Crystal record: AgZnBiO4 (I-4)

AgZnBiO4 was modelled from AgZnAsO4 (I-4) by replacing As by Bi.

Method
The geometry is from r2SCAN (our DFT code, 500 eV cutoff) under symmetry constraints. Values from PBEsol (VASP) and the machine-learned potential MACE-MPA-0 follow a separate relaxation.

Computing times, on virtual CPUs of a shared AMD EPYC server
Method | k-points | One run
r2SCAN (our DFT code) | 11×11×11 | 2.3 min on 1 CPU
r2SCAN (VASP) | 11×11×11 | not given
PBEsol (VASP) | 11×11×11 | not given
r2SCAN (our DFT code, second run) | 11×11×11 | 1.9 min on 1 CPU
TASK (VASP) | 11×11×11 | not given
MACE-MPA-0 | n/a | under 1 s on 1 CPU
One run is the wall time to compute the 7-atom cell from scratch, at fixed geometry with those k-points, plus any analysis of its bands, orbitals and charges, which differs between methods.

The density of states is a broadened average over interpolated bands, and can be 20% or more from the value at the Fermi level itself.

Structure
The crystal is tetragonal (I-4). Its primitive cell in extended XYZ format, in Å:
7
Lattice="-2.7297 2.7297 3.8447 2.7297 -2.7297 3.8447 2.7297 2.7297 -3.8447" pbc="T T T"
O 1.419 -1.069 2.862
O 1.661 1.31 0.983
O 1.31 3.799 -0.983
O 1.069 1.419 4.827
Zn 2.73 0 1.922
Bi 0 0 3.845
Ag 0 0 0

Properties
Formation energy (eV/atom): r2SCAN gives −0.774, PBEsol gives −0.719, MACE-MPA-0 gives −0.848
Volume per atom (Å³): r2SCAN gives 16.37, PBEsol gives 16.03, MACE-MPA-0 gives 17.62
Density of states at E_F (states/eV per atom): r2SCAN gives 0.30, PBEsol gives 0.30
Highest phonon at Γ (cm⁻¹): PBEsol gives 535, MACE-MPA-0 gives 537

It has no band gap in r2SCAN, and the states at the Fermi level are mainly Ag d and O p. LDA in our DFT code has no result, as it relaxes the crystal to another structure.

Stability
At 0 K, PBEsol finds it unstable against strain.